Relaxed structures: Ac2NSeI

In Ac2NSeI, a fraction x of the Se atoms was replaced by Te. Every composition used one cell of 10 atoms with 2 of these sites, and the atoms and the lattice relaxed.

Ac2NSeI (C2/m), relaxed in PBEsol:
{"group": "C2/m", "cell": {"a": 16.407, "b": 4.245, "c": 9.81, "beta": 116.93}, "sites": [["Ac", "4i", 0.1093, 0.5, 0.8246], ["Ac", "4i", 0.111, 0, 0.1791], ["I", "4i", 0.1134, 0.5, 0.4563], ["N", "4i", 0.0544, 0, 0.9], ["Se", "4i", 0.2419, 0.5, 0.169]]}

Ac2NSeI (C2/m), relaxed in r2SCAN+D3(BJ):
{"group": "C2/m", "cell": {"a": 16.56, "b": 4.28, "c": 9.919, "beta": 116.79}, "sites": [["Ac", "4i", 0.1097, 0.5, 0.8254], ["Ac", "4i", 0.1103, 0, 0.178], ["I", "4i", 0.1129, 0.5, 0.4559], ["N", "4i", 0.0541, 0, 0.9002], ["Se", "4i", 0.2413, 0.5, 0.1686]]}

Ac4N2TeSeI2 (Cm), relaxed in PBEsol:
{"group": "Cm", "cell": {"a": 16.876, "b": 4.279, "c": 9.824, "beta": 115.69}, "sites": [["Ac", "2a", 0.1083, 0.5, 0.8308], ["Ac", "2a", 0.1087, 0, 0.1816], ["Ac", "2a", 0.3896, 0, 0.1756], ["Ac", "2a", 0.3992, 0.5, 0.8271], ["I", "2a", 0.1019, 0.5, 0.4449], ["I", "2a", 0.396, 0, 0.5502], ["N", "2a", 0.0574, 0, 0.9066], ["N", "2a", 0.4458, 0.5, 0.1011], ["Se", "2a", 0.239, 0.5, 0.1699], ["Te", "2a", 0.2539, 0, 0.8123]]}

Ac4N2TeSeI2 (Cm), relaxed in r2SCAN+D3(BJ):
{"group": "Cm", "cell": {"a": 17.027, "b": 4.319, "c": 9.939, "beta": 115.74}, "sites": [["Ac", "2a", 0.1085, 0, 0.1809], ["Ac", "2a", 0.1086, 0.5, 0.8317], ["Ac", "2a", 0.3895, 0, 0.175], ["Ac", "2a", 0.3995, 0.5, 0.8279], ["I", "2a", 0.1023, 0.5, 0.4444], ["I", "2a", 0.3956, 0, 0.5497], ["N", "2a", 0.0569, 0, 0.9068], ["N", "2a", 0.4461, 0.5, 0.1007], ["Se", "2a", 0.2388, 0.5, 0.1702], ["Te", "2a", 0.2541, 0, 0.8126]]}

Ac2NTeI (C2/m), relaxed in PBEsol:
{"group": "C2/m", "cell": {"a": 17.311, "b": 4.306, "c": 9.813, "beta": 114.94}, "sites": [["Ac", "4i", 0.1003, 0, 0.1765], ["Ac", "4i", 0.1078, 0.5, 0.8272], ["I", "4i", 0.0968, 0.5, 0.4428], ["N", "4i", 0.0556, 0, 0.9033], ["Te", "4i", 0.2441, 0.5, 0.1867]]}

Ac2NTeI (C2/m), relaxed in r2SCAN+D3(BJ):
{"group": "C2/m", "cell": {"a": 17.472, "b": 4.349, "c": 9.933, "beta": 114.98}, "sites": [["Ac", "4i", 0.0998, 0, 0.1759], ["Ac", "4i", 0.1084, 0.5, 0.8288], ["I", "4i", 0.0964, 0.5, 0.4419], ["N", "4i", 0.0555, 0, 0.9041], ["Te", "4i", 0.244, 0.5, 0.1879]]}
